Relaxed structures: ScGaTa2O8

Hydrostatic pressure was applied to ScGaTa2O8. The atoms and the lattice relaxed at each pressure.

ScGaTa2O8 (Imm2), at 2.5 GPa, relaxed in PBE (VASP):
{"group": "Imm2", "cell": {"a": 6.655, "b": 6.72, "c": 6.21}, "sites": [["Ga", "2a", 0, 0, 0.7505], ["O", "4c", 0.1982, 0.5, 0.7387], ["O", "4c", 0.2017, 0.5, 0.2659], ["O", "4d", 0, 0.1923, 0.0075], ["O", "4d", 0, 0.1953, 0.4981], ["Sc", "2b", 0, 0.5, 0.9992], ["Ta", "2a", 0, 0, 0.239], ["Ta", "2b", 0, 0.5, 0.4908]]}

ScGaTa2O8 (Imm2), at 5 GPa, relaxed in PBE (VASP):
{"group": "Imm2", "cell": {"a": 6.627, "b": 6.69, "c": 6.193}, "sites": [["Ga", "2a", 0, 0, 0.7507], ["O", "4c", 0.1982, 0.5, 0.739], ["O", "4c", 0.2022, 0.5, 0.2654], ["O", "4d", 0, 0.1925, 0.0069], ["O", "4d", 0, 0.1953, 0.4985], ["Sc", "2b", 0, 0.5, 0.9994], ["Ta", "2a", 0, 0, 0.2392], ["Ta", "2b", 0, 0.5, 0.4908]]}

ScGaTa2O8 (Imm2), at 7.5 GPa, relaxed in PBE (VASP):
{"group": "Imm2", "cell": {"a": 6.599, "b": 6.661, "c": 6.176}, "sites": [["Ga", "2a", 0, 0, 0.7508], ["O", "4c", 0.1982, 0.5, 0.7393], ["O", "4c", 0.2027, 0.5, 0.265], ["O", "4d", 0, 0.1927, 0.0064], ["O", "4d", 0, 0.1954, 0.499], ["Sc", "2b", 0, 0.5, 0.9996], ["Ta", "2a", 0, 0, 0.2394], ["Ta", "2b", 0, 0.5, 0.4908]]}

ScGaTa2O8 (Imm2), at 10 GPa, relaxed in PBE (VASP):
{"group": "Imm2", "cell": {"a": 6.574, "b": 6.633, "c": 6.16}, "sites": [["Ga", "2a", 0, 0, 0.7509], ["O", "4c", 0.1982, 0.5, 0.7397], ["O", "4c", 0.203, 0.5, 0.2646], ["O", "4d", 0, 0.1929, 0.0058], ["O", "4d", 0, 0.1954, 0.4994], ["Sc", "2b", 0, 0.5, 0.9998], ["Ta", "2a", 0, 0, 0.2396], ["Ta", "2b", 0, 0.5, 0.4908]]}
